Crystal record: In2GeS5 (P1)

In2GeS5 was modelled from In2SnS5 (P1) by replacing Sn by Ge.

VASP relaxed the cell in HSE06, with PBE PAW potentials (S, Ge_d, In_d), a 500 eV cutoff, Gaussian smearing of 0.02 eV, 25% exact exchange screened at 0.2 1/Å, and energies, forces and stresses corrected to twice the k-points along each axis by r2SCAN's change. A copy was also relaxed with r2SCAN (VASP) and the machine-learned potential PET-MAD-S 1.6.

Computing times, on virtual CPUs of a shared Intel Xeon server
Method | k-points | One run
HSE06 (VASP) | 3×3×3 | 4.8 min on 16 CPUs
r2SCAN (VASP) | 5×5×4 | 6.2 min on 2 CPUs
TM (VASP) | 5×5×4 | 5.6 min on 2 CPUs
SCAN (VASP) | 5×5×4 | 8.9 min on 2 CPUs
r2SCANh (VASP) | 3×3×3 | 3.5 min on 16 CPUs
PET-MAD-S 1.6 | n/a | under 1 s on 1 CPU
One run is the wall time to compute the 8-atom cell from scratch, at fixed geometry with those k-points, plus any analysis of its bands, orbitals and charges, which differs between methods. Semilocal runs correct the energies, forces and stresses of HSE06 (VASP) for a coarse k-mesh, and a single run's time leaves them out.

The formation energy's elemental references include the S8 molecule. The HSE06 k-mesh is coarse, which can put its gap about 0.05 eV off.

Band gap (eV): HSE06 gives 2.75, r2SCAN gives 2.09
Formation energy (eV/atom): HSE06 gives −0.466, r2SCAN gives −0.526, PET-MAD-S 1.6 gives −0.553
Volume per atom (Å³): HSE06 gives 28.83, r2SCAN gives 28.32, PET-MAD-S 1.6 gives 28.26
Bulk modulus (GPa): PET-MAD-S 1.6 gives 20

In HSE06 the gap is direct; the valence edge is mainly S p; the conduction edge is mainly S p, In s and S s.

At 0 K, PET-MAD-S 1.6 finds a vibration that is very soft or unstable.

data_In2GeS5
_symmetry_space_group_name_H-M 'P1'
_symmetry_Int_Tables_number 1
_cell_length_a 6.256
_cell_length_b 6.439
_cell_length_c 6.541
_cell_angle_alpha 68.99
_cell_angle_beta 73.29
_cell_angle_gamma 73.43
loop_
_atom_site_label
_atom_site_fract_x
_atom_site_fract_y
_atom_site_fract_z
S1 0.0388 0.6348 0.9094
S2 0.2123 0.8152 0.3029
S3 0.2303 0.2377 0.6613
S4 0.6077 0.1723 0.1416
S5 0.6788 0.6429 0.5153
In1 0.9909 0.0016 0.0032
In2 0.4462 0.409 0.8305
Ge1 0.0094 0.598 0.5854